Relaxed structures: SrAl2H2

The outermost plane of H on both faces of a (11-20) film of SrAl2H2 was replaced by O, F or Cl. The film has 30 atoms in its cell. They relaxed, at the in-plane lattice that an earlier step gave it.

A (11-20) film of SrAl2H2, about 14 Å thick, relaxed in PBEsol:
30
Lattice="4.5406 0 0 0 7.8033 0 0 0 24.2644" pbc="T T F"
Al 2.449 1.27 6.496
H 4.159 1.449 6.465
H 0.382 6.355 6.465
Al 2.091 6.533 6.496
Sr 0 3.902 6.67
Al 2.11 2.593 8.741
Al 2.431 5.21 8.741
Sr 0 0 8.761
H 0.379 2.622 8.772
H 4.161 5.181 8.772
Al 2.425 1.298 11.005
H 4.161 1.307 10.995
Sr 0 3.902 11.009
H 0.38 6.497 10.995
Al 2.116 6.506 11.005
Sr 0 0 13.256
H 0.38 2.595 13.27
Al 2.116 2.604 13.26
Al 2.425 5.199 13.26
H 4.161 5.208 13.27
Al 2.431 1.308 15.524
H 4.161 1.28 15.493
Sr 0 3.902 15.504
H 0.379 6.524 15.493
Al 2.11 6.495 15.524
Sr 0 0 17.594
H 0.382 2.453 17.8
Al 2.091 2.631 17.769
Al 2.449 5.172 17.769
H 4.159 5.35 17.8

A (11-20) film of SrAl2H2, about 14 Å thick, with O for the outermost H, relaxed in PBEsol:
30
Lattice="4.5406 0 0 0 7.8033 0 0 0 24.3212" pbc="T T F"
O 4.2 1.674 6.18
O 0.34 6.129 6.18
Al 2.567 1.257 6.485
Al 1.973 6.547 6.485
Sr 0 3.902 6.798
Sr 0 0 8.655
Al 2.114 2.588 8.809
Al 2.426 5.216 8.809
H 0.394 2.58 8.892
H 4.147 5.223 8.892
Al 2.449 1.291 11.037
H 4.174 1.291 11.029
H 0.366 6.513 11.029
Al 2.091 6.512 11.037
Sr 0 3.902 11.079
Sr 0 0 13.242
H 0.366 2.611 13.292
Al 2.091 2.611 13.284
Al 2.449 5.193 13.284
H 4.174 5.192 13.292
H 4.147 1.322 15.429
H 0.394 6.482 15.429
Al 2.426 1.314 15.512
Al 2.114 6.489 15.512
Sr 0 3.902 15.666
Sr 0 0 17.523
Al 1.973 2.645 17.836
Al 2.567 5.158 17.836
O 0.34 2.228 18.141
O 4.2 5.576 18.141

A (11-20) film of SrAl2H2, about 14 Å thick, with F for the outermost H, relaxed in PBEsol:
30
Lattice="4.5406 0 0 0 7.8033 0 0 0 24.3212" pbc="T T F"
F 4.279 1.428 6.421
F 0.262 6.375 6.421
Al 2.466 1.275 6.477
Al 2.074 6.528 6.477
Sr 0 3.902 6.687
Sr 0 0 8.831
H 0.392 2.598 8.791
Al 2.128 2.593 8.768
Al 2.412 5.21 8.768
H 4.149 5.205 8.791
Al 2.42 1.297 11.037
H 4.16 1.301 11.032
Sr 0 3.902 11.033
H 0.38 6.502 11.032
Al 2.12 6.506 11.037
Sr 0 0 13.289
H 0.38 2.6 13.29
Al 2.12 2.604 13.284
Al 2.42 5.199 13.284
H 4.16 5.203 13.29
H 4.149 1.303 15.53
Sr 0 3.902 15.49
H 0.392 6.5 15.53
Al 2.412 1.309 15.553
Al 2.128 6.495 15.553
Sr 0 0 17.634
Al 2.074 2.626 17.844
Al 2.466 5.177 17.844
F 0.262 2.474 17.9
F 4.279 5.33 17.9

A (11-20) film of SrAl2H2, about 14 Å thick, with Cl for the outermost H, relaxed in PBEsol:
30
Lattice="4.5406 0 0 0 7.8033 0 0 0 24.3212" pbc="T T F"
Cl 2.896 2.331 4.721
Cl 1.644 5.473 4.721
Al 2.367 1.223 6.571
Sr 0 3.902 6.587
Al 2.173 6.58 6.571
H 0.385 2.619 8.79
Al 2.139 2.602 8.76
Al 2.402 5.201 8.76
H 4.156 5.184 8.79
Sr 0 0 8.932
Al 2.414 1.306 11.037
H 4.159 1.309 11.048
Sr 0 3.902 11.048
H 0.382 6.495 11.048
Al 2.127 6.497 11.037
Sr 0 0 13.273
H 0.382 2.593 13.273
Al 2.127 2.596 13.285
Al 2.414 5.208 13.285
H 4.159 5.211 13.273
Sr 0 3.902 15.39
H 4.156 1.282 15.531
H 0.385 6.521 15.531
Al 2.402 1.299 15.562
Al 2.139 6.504 15.562
Sr 0 0 17.734
Al 2.173 2.678 17.75
Al 2.367 5.125 17.75
Cl 1.644 1.571 19.601
Cl 2.896 6.232 19.601
